Crystal record: CsTeO4 (I41/amd)

This crystal was derived from CsSeO4 (I41/amd) by replacing Se by Te.

PBEsol: plane-wave DFT, gave the structure

Computing times, on virtual CPUs of a shared Intel Xeon (Granite Rapids) server
Method | k-points | One run
PBEsol | 6×6×6 | 2.3 min on 1 CPU
r2SCAN | 6×6×6 | 85 s on 1 CPU
One run is the wall time to compute the 12-atom cell from scratch, at fixed geometry with those k-points, plus any analysis of its bands, orbitals and charges, which differs between methods.

A machine-learned potential finds that this structure, once disturbed, distorts and gains at least 39 meV per atom. The density of states is a broadened average over interpolated bands, and can be 20% or more from the value at the Fermi level itself. The orbitals' densities at the program's own Fermi level add up to more than the PBEsol density of states. Two such values in three are over 10% too low, and some by half. The k-mesh alone can make changes of about 3% in the density of states, so its trend here is hardly resolved. A review of the runs doubts the density of states, as the average over energy may be centred away from the program's own Fermi level.

The crystal is tetragonal, I41/amd (No. 141, origin choice 1), with a = 5.925 Å, c = 14.814 Å. Its sites are O 16h (0.246, 0, 0.1790); Te 4b (0, 0, 1/2); Cs 4a (0, 0, 0).

Property | PBEsol
Formation energy (eV/atom) | −0.800
Volume per atom (Å³) | 21.67
Density of states within 0.4 eV of E_F (states/eV per atom) | 0.83

It has no band gap in PBEsol, and the states at the Fermi level are mainly O p. The machine-learned potential MACE-MPA-0 has no result, as it relaxes the crystal to another structure.